Relaxed structures: SrGeF6

Films of SrGeF6 with (11-20) faces were cut to different thicknesses. Each has the bulk's composition, and bare surfaces. Indices refer to the conventional cell of the ordered crystal (R-3m). The in-plane lattice was held at the bulk's, and all atoms relaxed.

SrGeF6 (R-3m), relaxed in HSE06 (VASP):
{"group": "R-3m", "cell": {"a": 7.156, "c": 6.875}, "sites": [["F", "18h", 0.1017, 0.5509, 0.3247], ["Ge", "3b", 0, 0, 0.5], ["Sr", "3a", 0, 0, 0]]}

SrGeF6 (R-3m), relaxed in optB88-vdW (SIESTA):
{"group": "R-3m", "cell": {"a": 7.175, "c": 6.847}, "sites": [["F", "18h", 0.0984, 0.5492, 0.3304], ["Ge", "3b", 0, 0, 0.5], ["Sr", "3a", 0, 0, 0]]}

The (11-20) surface of SrGeF6 (R-3m), 3.6 Å film, relaxed in HSE06 (VASP):
8
Lattice="4.725 0.0104 0 -1.4051 6.0083 0 0 0 15.4954" pbc="T T F"
F 3.299 0.916 6.511
F 0.021 5.102 6.511
Ge 2.362 0.005 7.748
F 1.212 1.446 7.748
Sr -0.703 3.004 7.748
F 2.108 4.573 7.748
F 3.299 0.916 8.984
F 0.021 5.102 8.984

The (11-20) surface of SrGeF6 (R-3m), 3.6 Å film, relaxed in PBEsol (GPAW):
8
Lattice="4.7022 -0.0051 0 -1.4179 5.9593 0 0 0 15.4954" pbc="T T F"
F 3.317 0.893 6.498
F -0.033 5.061 6.498
Ge 2.351 -0.003 7.748
F 1.229 1.48 7.748
Sr -0.709 2.98 7.748
F 2.055 4.474 7.748
F 3.317 0.893 8.998
F -0.033 5.061 8.998

The (11-20) surface of SrGeF6 (R-3m), 3.6 Å film, relaxed in r2SCAN (VASP):
8
Lattice="4.6875 0.012 0 -1.3918 5.9629 0 0 0 15.4954" pbc="T T F"
F 3.327 0.871 6.508
F -0.031 5.104 6.508
Ge 2.344 0.006 7.748
F 1.263 1.506 7.748
Sr -0.696 2.981 7.748
F 2.032 4.469 7.748
F 3.327 0.871 8.988
F -0.031 5.104 8.988

The (11-20) surface of SrGeF6 (R-3m), 3.6 Å film, relaxed in optB88-vdW (SIESTA):
8
Lattice="4.7297 -0.0018 0 -1.422 5.9985 0 0 0 15.4954" pbc="T T F"
F 3.386 0.859 6.484
F -0.078 5.138 6.484
Ge 2.365 -0.001 7.748
F 1.311 1.573 7.748
Sr -0.711 2.999 7.748
F 1.996 4.424 7.748
F 3.386 0.859 9.012
F -0.078 5.138 9.012

The (11-20) surface of SrGeF6 (R-3m), 7.1 Å film, relaxed in HSE06 (VASP):
16
Lattice="4.725 0.0104 0 -1.4051 6.0083 0 0 0 19.0556" pbc="T T F"
F 3.424 0.858 6.438
F -0.104 5.161 6.438
Ge 2.362 0.005 7.568
F 1.39 1.545 7.624
F 1.93 4.473 7.624
Sr -0.703 3.004 7.961
F 3.419 0.695 8.911
F -0.099 5.324 8.911
F 0.603 2.32 10.144
F 2.717 3.699 10.144
Sr 0 0 11.095
F 2.632 1.469 11.432
F 0.688 4.55 11.432
Ge 1.66 3.009 11.488
F 0.599 2.156 12.617
F 2.721 3.862 12.617

The (11-20) surface of SrGeF6 (R-3m), 7.1 Å film, relaxed in PBEsol (GPAW):
16
Lattice="4.7022 -0.0051 0 -1.4179 5.9593 0 0 0 19.0556" pbc="T T F"
F 3.44 0.845 6.437
F -0.155 5.109 6.437
Ge 2.351 -0.003 7.578
F 1.402 1.57 7.63
F 1.882 4.384 7.63
Sr -0.709 2.98 7.964
F 3.425 0.678 8.932
F -0.141 5.277 8.932
F 0.568 2.297 10.124
F 2.716 3.657 10.124
Sr 0 0 11.092
F 2.591 1.405 11.425
F 0.693 4.55 11.425
Ge 1.642 2.977 11.478
F 0.554 2.129 12.619
F 2.731 3.825 12.619

The (11-20) surface of SrGeF6 (R-3m), 7.1 Å film, relaxed in r2SCAN (VASP):
16
Lattice="4.6875 0.012 0 -1.3918 5.9629 0 0 0 19.0556" pbc="T T F"
F 3.433 0.831 6.459
F -0.137 5.144 6.459
Ge 2.344 0.006 7.596
F 1.412 1.576 7.645
F 1.883 4.398 7.645
Sr -0.696 2.981 7.955
F 3.417 0.675 8.938
F -0.121 5.3 8.938
F 0.575 2.319 10.117
F 2.721 3.656 10.117
Sr 0 0 11.1
F 2.579 1.417 11.411
F 0.717 4.558 11.411
Ge 1.648 2.987 11.46
F 0.559 2.163 12.597
F 2.737 3.812 12.597

The (11-20) surface of SrGeF6 (R-3m), 7.1 Å film, relaxed in optB88-vdW (SIESTA):
16
Lattice="4.7297 -0.0018 0 -1.422 5.9985 0 0 0 19.0556" pbc="T T F"
F 3.494 0.83 6.422
F -0.186 5.167 6.422
Ge 2.365 -0.001 7.566
F 1.451 1.623 7.625
F 1.857 4.374 7.625
Sr -0.711 2.999 7.956
F 3.463 0.673 8.944
F -0.155 5.324 8.944
F 0.556 2.325 10.111
F 2.752 3.672 10.111
Sr 0 0 11.1
F 2.568 1.374 11.43
F 0.74 4.622 11.43
Ge 1.654 2.998 11.489
F 0.525 2.167 12.633
F 2.783 3.829 12.633

The (11-20) surface of SrGeF6 (R-3m), 10.7 Å film, relaxed in HSE06 (VASP):
24
Lattice="4.725 0.0104 0 -1.4051 6.0083 0 0 0 22.6158" pbc="T T F"
F 3.423 0.842 6.412
F -0.103 5.177 6.412
Ge 2.362 0.005 7.567
F 1.406 1.562 7.595
F 1.914 4.457 7.595
Sr -0.703 3.004 7.831
F 3.428 0.694 8.886
F -0.108 5.325 8.886
F 0.519 2.377 10.068
F 2.801 3.642 10.068
Sr 0 0 11.308
F 2.429 1.384 11.308
Ge 1.66 3.009 11.308
F 0.891 4.635 11.308
F 0.519 2.377 12.548
F 2.801 3.642 12.548
F 3.428 0.694 13.729
F -0.108 5.325 13.729
Sr -0.703 3.004 14.785
Ge 2.362 0.005 15.049
F 1.406 1.562 15.021
F 1.914 4.457 15.021
F 3.423 0.842 16.203
F -0.103 5.177 16.203

The (11-20) surface of SrGeF6 (R-3m), 10.7 Å film, relaxed in PBEsol (GPAW):
24
Lattice="4.7022 -0.0051 0 -1.4179 5.9593 0 0 0 22.6158" pbc="T T F"
F 3.435 0.831 6.418
F -0.151 5.123 6.418
Ge 2.351 -0.003 7.585
F 1.414 1.583 7.613
F 1.871 4.371 7.613
Sr -0.709 2.98 7.845
F 3.435 0.679 8.914
F -0.15 5.275 8.914
F 0.488 2.337 10.06
F 2.797 3.617 10.06
Sr 0 0 11.308
F 2.407 1.331 11.308
Ge 1.642 2.977 11.308
F 0.878 4.623 11.308
F 0.488 2.337 12.556
F 2.797 3.617 12.556
F 3.435 0.679 13.702
F -0.15 5.275 13.702
Sr -0.709 2.98 14.77
Ge 2.351 -0.003 15.031
F 1.414 1.583 15.003
F 1.871 4.371 15.003
F 3.435 0.831 16.198
F -0.151 5.123 16.198

The (11-20) surface of SrGeF6 (R-3m), 10.7 Å film, relaxed in r2SCAN (VASP):
24
Lattice="4.6875 0.012 0 -1.3918 5.9629 0 0 0 22.6158" pbc="T T F"
F 3.432 0.813 6.459
F -0.136 5.161 6.459
Ge 2.344 0.006 7.62
F 1.43 1.592 7.644
F 1.866 4.382 7.644
Sr -0.696 2.981 7.859
F 3.429 0.67 8.941
F -0.134 5.305 8.941
F 0.5 2.359 10.065
F 2.796 3.615 10.065
Sr 0 0 11.308
F 2.408 1.354 11.308
Ge 1.648 2.987 11.308
F 0.888 4.621 11.308
F 0.5 2.359 12.551
F 2.796 3.615 12.551
F 3.429 0.67 13.675
F -0.134 5.305 13.675
Sr -0.696 2.981 14.757
Ge 2.344 0.006 14.996
F 1.43 1.592 14.972
F 1.866 4.382 14.972
F 3.432 0.813 16.156
F -0.136 5.161 16.156

The (11-20) surface of SrGeF6 (R-3m), 10.7 Å film, relaxed in optB88-vdW (SIESTA):
24
Lattice="4.7297 -0.0018 0 -1.422 5.9985 0 0 0 22.6158" pbc="T T F"
F 3.491 0.812 6.419
F -0.183 5.185 6.419
Ge 2.365 -0.001 7.594
F 1.469 1.64 7.62
F 1.839 4.357 7.62
Sr -0.711 2.999 7.841
F 3.479 0.667 8.942
F -0.171 5.33 8.942
F 0.48 2.351 10.048
F 2.827 3.645 10.048
Sr 0 0 11.308
F 2.411 1.327 11.308
Ge 1.654 2.998 11.308
F 0.896 4.669 11.308
F 0.48 2.351 12.568
F 2.827 3.645 12.568
F 3.479 0.667 13.674
F -0.171 5.33 13.674
Sr -0.711 2.999 14.775
Ge 2.365 -0.001 15.022
F 1.469 1.64 14.996
F 1.839 4.357 14.996
F 3.491 0.812 16.197
F -0.183 5.185 16.197
